Relaxed structures: PdCrO2

Biaxial strain was applied to PdCrO2 in the (001) plane. Positive strain is tensile. Indices refer to the conventional cell of the ordered crystal (C2/m). The atoms and the rest of the lattice relaxed, so that the only stress is the imposed one.

PdCrO2 (C2/m), spin-polarized, relaxed in PBE (VASP):
{"group": "C2/m", "cell": {"a": 5.001, "b": 2.977, "c": 6.319, "beta": 104.74}, "sites": [["Cr", "2d", 0, 0.5, 0.5], ["O", "4i", 0.1074, 0, 0.3317], ["Pd", "2a", 0, 0, 0]]}

PdCrO2 (C2/m), -1.5% biaxial strain in the (001) plane, spin-polarized, relaxed in PBE (VASP):
{"group": "C2/m", "cell": {"a": 4.926, "b": 2.932, "c": 6.36, "beta": 104.35}, "sites": [["Cr", "2d", 0, 0.5, 0.5], ["O", "4i", 0.1064, 0, 0.3294], ["Pd", "2a", 0, 0, 0]]}

PdCrO2 (C2/m), +1.5% biaxial strain in the (001) plane, spin-polarized, relaxed in PBE (VASP):
{"group": "C2/m", "cell": {"a": 5.076, "b": 3.021, "c": 6.278, "beta": 105.13}, "sites": [["Cr", "2d", 0, 0.5, 0.5], ["O", "4i", 0.1083, 0, 0.3341], ["Pd", "2a", 0, 0, 0]]}

PdCrO2 (C2/m), +3% biaxial strain in the (001) plane, spin-polarized, relaxed in PBE (VASP):
{"group": "C2/m", "cell": {"a": 5.151, "b": 3.066, "c": 6.238, "beta": 105.54}, "sites": [["Cr", "2d", 0, 0.5, 0.5], ["O", "4i", 0.1093, 0, 0.3364], ["Pd", "2a", 0, 0, 0]]}

PdCrO2 (C2/m), +3% biaxial strain in the (001) plane, other dimensions held, spin-polarized, relaxed in PBE (VASP):
{"group": "C2/m", "cell": {"a": 5.151, "b": 3.066, "c": 6.332, "beta": 105.16}, "sites": [["Cr", "2d", 0, 0.5, 0.5], ["O", "4i", 0.1094, 0, 0.3356], ["Pd", "2a", 0, 0, 0]]}
